Relaxed structures: KNaSe

The amount of Sr in KNaSe was varied, by putting it in place of one K atom in cells of 24 and 12 atoms. In each cell the atoms and the lattice relaxed.

KNaSe (F-43m), relaxed in PBE (VASP):
{"group": "F-43m", "cell": {"a": 7.351}, "sites": [["K", "4c", 0.25, 0.25, 0.25], ["Na", "4d", 0.25, 0.25, 0.75], ["Se", "4a", 0, 0, 0]]}

Sr substituting for K in KNaSe (F-43m), 12.5% Sr, relaxed in PBE (VASP):
{"group": "F-43m", "cell": {"a": 14.773}, "sites": [["K", "4b", 0, 0, 0.5], ["K", "24g", 0.0009, 0.25, 0.75], ["Na", "4c", 0.25, 0.25, 0.25], ["Na", "4d", 0.25, 0.25, 0.75], ["Na", "24f", 0, 0, 0.2576], ["Se", "16e", 0.1186, 0.1186, 0.1186], ["Se", "16e", 0.1245, 0.1245, 0.6245], ["Sr", "4a", 0, 0, 0]]}

Sr substituting for K in KNaSe (F-43m), 25% Sr, spin-polarized, relaxed in PBE (VASP):
{"group": "R3m", "cell": {"a": 10.235, "c": 13.574}, "sites": [["K", "9b", 0.0431, 0.5215, 0.7607], ["Na", "3a", 0, 0, 0.3503], ["Na", "9b", 0.0019, 0.5009, 0.2326], ["Se", "3a", 0, 0, 0.948], ["Se", "9b", 0.1685, 0.337, 0.3383], ["Sr", "3a", 0, 0, 0.7269]]}
